Computed properties of RuCo3GeNi3 (R3)

RuCo3GeNi3 was built from RuCo3GeSi3 (R3; itself made from CoSi by substitution) by replacing Si by Ni.

Method
Structure relaxed by PBE in the program VASP. Relaxed separately: the machine-learned potential PET-OMat-S.

Computing times, on virtual CPUs of a shared server
Method | k-points | One run
PBE (VASP) | 9×9×9 | 3 min on 8 CPUs
PET-OMat-S | n/a | under 1 s on 1 CPU
One run is the wall time to compute the 8-atom cell from scratch, at fixed geometry with those k-points, plus any analysis of its bands, orbitals and charges, which differs between methods.

A machine-learned potential finds that this structure, once disturbed, distorts and gains at least 138 meV per atom. The density of states is a broadened average over interpolated bands, and can be 20% or more from the value at the Fermi level itself. The spins were started parallel, and another order may lie lower.

Structure
data_RuCo3GeNi3
_symmetry_space_group_name_H-M 'R3'
_symmetry_Int_Tables_number 146
_cell_length_a 6.436
_cell_length_b 6.436
_cell_length_c 8.024
_cell_angle_alpha 90
_cell_angle_beta 90
_cell_angle_gamma 120
loop_
_atom_site_label
_atom_site_fract_x
_atom_site_fract_y
_atom_site_fract_z
Ni1 0.1132 0.4201 0.0581
Co1 0.0527 0.6264 0.2848
Ge1 0 0 0.8321
Ru1 0 0 0.1391

Properties
Property | PBE | PET-OMat-S
Formation energy (eV/atom) | 0.124 | 0.127
Spin moment per atom (μB) | 0.85 | n/a
Volume per atom (Å³) | 11.99 | 11.93
Density of states at E_F (states/eV per atom) | 1.27 | n/a

It has no band gap in PBE, and the states at the Fermi level are mainly Co d and Ni d.

Stability
At 0 K, PET-OMat-S finds it unstable against strain. In PBE it is unstable against its elements.